Relaxed structures: CrCoAl5

One point defect at a time was put into CrCoAl5: Al vacancy (12-fold site); Al vacancy (11-fold site); Co-on-Cr antisite. The perfect cell has 28 atoms. Its lattice was held, and the atoms relaxed.

CrCoAl5 (P4/mmm), spin-polarized, relaxed in PBEsol (VASP):
{"group": "P4/mmm", "cell": {"a": 4.017, "c": 6.267}, "sites": [["Al", "1c", 0.5, 0.5, 0], ["Al", "4i", 0, 0.5, 0.2912], ["Co", "1b", 0, 0, 0.5], ["Cr", "1a", 0, 0, 0]]}

A neutral Al vacancy (12-fold site) in CrCoAl5 (P4/mmm), 28-atom cell, spin-polarized, relaxed in PBEsol (VASP):
{"group": "I4/mmm", "cell": {"a": 8.034, "c": 12.533}, "sites": [["Al", "2a", 0, 0, 0], ["Al", "4c", 0, 0.5, 0], ["Al", "16n", 0, 0.2412, 0.3639], ["Al", "16n", 0, 0.2545, 0.1505], ["Co", "8f", 0.25, 0.25, 0.25], ["Cr", "8h", 0.2361, 0.2361, 0]]}

A neutral Al vacancy (11-fold site) in CrCoAl5 (P4/mmm), 28-atom cell, spin-polarized, relaxed in PBEsol (VASP):
27
Lattice="0 8.0342 0 -8.0342 0 0 4.0171 4.0171 6.2667" pbc="T T T"
Al -6.258 2.009 0.104
Al -1.776 2.009 0.104
Al -4.017 2.009 1.719
Al -6.098 3.977 1.848
Al -1.937 3.977 1.848
Al -4.017 6.026 1.811
Al -6.098 8.075 1.848
Al -1.937 8.075 1.848
Al 0 6.026 1.856
Co -4.017 4.015 3.073
Co -4.017 8.036 3.073
Co 0 4.135 3.246
Co 0 7.917 3.246
Al 0 10.043 4.142
Al -4.017 6.026 4.411
Al -4.017 10.043 4.363
Al -2.031 4.051 4.455
Al 2.031 4.051 4.455
Al -2.031 8 4.455
Al 2.031 8 4.455
Al 0 6.026 4.625
Cr -4.017 8.137 6.231
Al -1.999 10.043 6.239
Al 1.999 10.043 6.239
Cr -4.017 11.948 6.231
Cr 0 8.13 6.258
Cr 0 11.955 6.258
